Relaxed structures: GaVC2

Films of GaVC2 with (11-20) faces were cut to different thicknesses. Each has the bulk's composition, and bare surfaces. Indices refer to the conventional cell of the ordered crystal (P3m1). The in-plane lattice was held at the bulk's, and all atoms relaxed.

The (11-20) surface of GaVC2 (P3m1), 5.1 Å film, relaxed in PBEsol (GPAW):
24
Lattice="9.4559 0 0 0 5.8778 0 0 0 16.3703" pbc="T T F"
C 1.998 3.502 6.206
C 7.501 4.529 6.272
Ga 5.572 4.926 6.415
V 0.233 3.34 6.552
C 0.577 1.447 6.668
Ga 8.18 0.498 6.795
V 2.737 1.807 6.811
C 3.97 0.169 6.898
V 1.032 0.43 8.185
Ga 5.271 1.423 8.185
C 7.228 1.672 8.185
C 3.755 2.74 8.185
Ga 7.521 3.679 8.185
V 2.343 4.023 8.185
C 0.272 4.379 8.185
C 3.181 5.876 8.185
C 3.97 0.169 9.472
Ga 8.18 0.498 9.576
V 2.737 1.807 9.559
C 0.577 1.447 9.702
V 0.233 3.34 9.818
Ga 5.572 4.926 9.956
C 7.501 4.529 10.098
C 1.998 3.502 10.164

The (11-20) surface of GaVC2 (P3m1), 6.7 Å film, relaxed in PBEsol (GPAW):
32
Lattice="9.4559 0 0 0 5.8778 0 0 0 18.0555" pbc="T T F"
C 1.882 3.536 5.796
V 2.141 1.706 6.065
C 7.66 4.256 6.474
C 3.943 0.354 6.638
V 0.11 3.512 6.66
C 0.362 1.55 6.75
Ga 5.591 4.688 6.807
Ga 8.217 0.271 6.95
V 2.76 4.35 7.236
C 2.902 0.495 7.507
C 4.34 3.504 7.982
C 6.945 1.213 8.133
C 0.92 4.511 8.125
V 1.191 0.556 8.281
Ga 4.945 1.557 8.264
Ga 7.517 3.128 8.275
Ga 7.517 0.189 9.781
V 1.191 3.495 9.774
Ga 4.945 4.496 9.791
C 0.92 1.572 9.931
C 6.945 4.152 9.922
C 4.34 0.565 10.074
C 2.902 3.434 10.548
V 2.76 1.411 10.819
Ga 8.217 3.21 11.105
Ga 5.591 1.749 11.249
C 0.362 4.488 11.305
V 0.11 0.573 11.396
C 3.943 3.293 11.418
C 7.66 1.317 11.581
V 2.141 4.645 11.991
C 1.882 0.597 12.26

The (11-20) surface of GaVC2 (P3m1), 8.4 Å film, relaxed in PBEsol (GPAW):
40
Lattice="9.4559 0 0 0 5.8778 0 0 0 19.7407" pbc="T T F"
V 2.213 1.589 6.221
C 2.028 3.447 6.156
C 7.648 4.327 6.345
C 0.369 1.461 6.54
V 0.123 3.461 6.602
Ga 8.08 0.36 6.754
Ga 5.546 4.652 6.77
C 3.788 0.293 6.884
V 2.647 4.229 7.775
C 2.797 0.467 7.858
C 7.159 1.43 8.121
C 4.526 3.503 8.055
V 0.901 0.518 8.224
Ga 5.129 1.566 8.175
C 0.592 4.437 8.201
Ga 7.599 3.38 8.276
Ga 7.534 0.476 9.87
C 4.446 0.553 9.87
C 0.742 1.479 9.87
V 2.802 1.454 9.87
C 2.673 3.391 9.87
V 0.831 3.493 9.87
C 7.17 4.418 9.87
Ga 5.078 4.461 9.87
V 0.901 0.518 11.517
Ga 7.599 3.38 11.464
C 0.592 4.437 11.54
C 7.159 1.43 11.62
Ga 5.129 1.566 11.565
C 4.526 3.503 11.686
C 2.797 0.467 11.883
V 2.647 4.229 11.966
C 3.788 0.293 12.857
Ga 8.08 0.36 12.987
Ga 5.546 4.652 12.97
V 0.123 3.461 13.139
C 0.369 1.461 13.201
C 7.648 4.327 13.395
V 2.213 1.589 13.52
C 2.028 3.447 13.585
